Relaxed structures: Co2Ni3Si10

A uniaxial stress strained Co2Ni3Si10 along [100]. Positive strain is tensile. Indices refer to the conventional cell of the ordered crystal (Immm). On the cubic axes of the simpler crystal in which Co and Ni aren't told apart, [100] is of the type <110>. The atoms and the rest of the lattice relaxed, so that the only stress is the imposed one.

Co2Ni3Si10 (Immm), relaxed in r2SCAN (VASP):
{"group": "Immm", "cell": {"a": 3.77, "b": 5.339, "c": 18.866}, "sites": [["Co", "4i", 0, 0, 0.1007], ["Ni", "2c", 0, 0, 0.5], ["Ni", "4i", 0, 0, 0.2998], ["Si", "4g", 0, 0.2453, 0], ["Si", "8l", 0, 0.2488, 0.1991], ["Si", "8l", 0, 0.2534, 0.4005]]}

Co2Ni3Si10 (Immm), -3% uniaxial strain along [100], relaxed in r2SCAN (VASP):
{"group": "Immm", "cell": {"a": 3.657, "b": 5.44, "c": 18.865}, "sites": [["Co", "4i", 0, 0, 0.1007], ["Ni", "2c", 0, 0, 0.5], ["Ni", "4i", 0, 0, 0.2999], ["Si", "4g", 0, 0.2408, 0], ["Si", "8l", 0, 0.2445, 0.1992], ["Si", "8l", 0, 0.2497, 0.4005]]}

Co2Ni3Si10 (Immm), -3% uniaxial strain along [100], relaxed in PBEsol (VASP):
{"group": "Immm", "cell": {"a": 3.662, "b": 5.439, "c": 18.886}, "sites": [["Co", "4i", 0, 0, 0.1007], ["Ni", "2c", 0, 0, 0.5], ["Ni", "4i", 0, 0, 0.3], ["Si", "4g", 0, 0.241, 0], ["Si", "8l", 0, 0.2446, 0.1992], ["Si", "8l", 0, 0.2498, 0.4005]]}

Co2Ni3Si10 (Immm), -1.5% uniaxial strain along [100], relaxed in r2SCAN (VASP):
{"group": "Immm", "cell": {"a": 3.714, "b": 5.389, "c": 18.862}, "sites": [["Co", "4i", 0, 0, 0.1007], ["Ni", "2c", 0, 0, 0.5], ["Ni", "4i", 0, 0, 0.2999], ["Si", "4g", 0, 0.2431, 0], ["Si", "8l", 0, 0.2468, 0.1991], ["Si", "8l", 0, 0.2517, 0.4005]]}

Co2Ni3Si10 (Immm), -1.5% uniaxial strain along [100], relaxed in PBEsol (VASP):
{"group": "Immm", "cell": {"a": 3.719, "b": 5.388, "c": 18.878}, "sites": [["Co", "4i", 0, 0, 0.1007], ["Ni", "2c", 0, 0, 0.5], ["Ni", "4i", 0, 0, 0.2999], ["Si", "4g", 0, 0.2433, 0], ["Si", "8l", 0, 0.2469, 0.1991], ["Si", "8l", 0, 0.2518, 0.4005]]}

Co2Ni3Si10 (Immm), +1.5% uniaxial strain along [100], relaxed in r2SCAN (VASP):
{"group": "Immm", "cell": {"a": 3.827, "b": 5.293, "c": 18.875}, "sites": [["Co", "4i", 0, 0, 0.1006], ["Ni", "2c", 0, 0, 0.5], ["Ni", "4i", 0, 0, 0.2998], ["Si", "4g", 0, 0.2472, 0], ["Si", "8l", 0, 0.2506, 0.199], ["Si", "8l", 0, 0.2549, 0.4005]]}

Co2Ni3Si10 (Immm), +1.5% uniaxial strain along [100], relaxed in PBEsol (VASP):
{"group": "Immm", "cell": {"a": 3.832, "b": 5.292, "c": 18.884}, "sites": [["Co", "4i", 0, 0, 0.1006], ["Ni", "2c", 0, 0, 0.5], ["Ni", "4i", 0, 0, 0.2998], ["Si", "4g", 0, 0.2475, 0], ["Si", "8l", 0, 0.2507, 0.199], ["Si", "8l", 0, 0.255, 0.4005]]}

Co2Ni3Si10 (Immm), +3% uniaxial strain along [100], relaxed in r2SCAN (VASP):
{"group": "Immm", "cell": {"a": 3.883, "b": 5.253, "c": 18.879}, "sites": [["Co", "4i", 0, 0, 0.1006], ["Ni", "2c", 0, 0, 0.5], ["Ni", "4i", 0, 0, 0.2997], ["Si", "4g", 0, 0.2489, 0], ["Si", "8l", 0, 0.2521, 0.1989], ["Si", "8l", 0, 0.2561, 0.4005]]}

Co2Ni3Si10 (Immm), +3% uniaxial strain along [100], relaxed in PBEsol (VASP):
{"group": "Immm", "cell": {"a": 3.888, "b": 5.252, "c": 18.884}, "sites": [["Co", "4i", 0, 0, 0.1005], ["Ni", "2c", 0, 0, 0.5], ["Ni", "4i", 0, 0, 0.2997], ["Si", "4g", 0, 0.2492, 0], ["Si", "8l", 0, 0.2522, 0.1989], ["Si", "8l", 0, 0.2561, 0.4005]]}

Co2Ni3Si10 (Immm), +3% uniaxial strain along [100], other dimensions held, relaxed in r2SCAN (VASP):
{"group": "Immm", "cell": {"a": 3.883, "b": 5.339, "c": 18.864}, "sites": [["Co", "4i", 0, 0, 0.1006], ["Ni", "2c", 0, 0, 0.5], ["Ni", "4i", 0, 0, 0.2998], ["Si", "4g", 0, 0.2487, 0], ["Si", "8l", 0, 0.2522, 0.199], ["Si", "8l", 0, 0.2569, 0.4005]]}

Co2Ni3Si10 (Immm), +3% uniaxial strain along [100], other dimensions held, relaxed in PBEsol (VASP):
{"group": "Immm", "cell": {"a": 3.888, "b": 5.337, "c": 18.882}, "sites": [["Co", "4i", 0, 0, 0.1006], ["Ni", "2c", 0, 0, 0.5], ["Ni", "4i", 0, 0, 0.2998], ["Si", "4g", 0, 0.2489, 0], ["Si", "8l", 0, 0.2523, 0.1989], ["Si", "8l", 0, 0.2567, 0.4005]]}
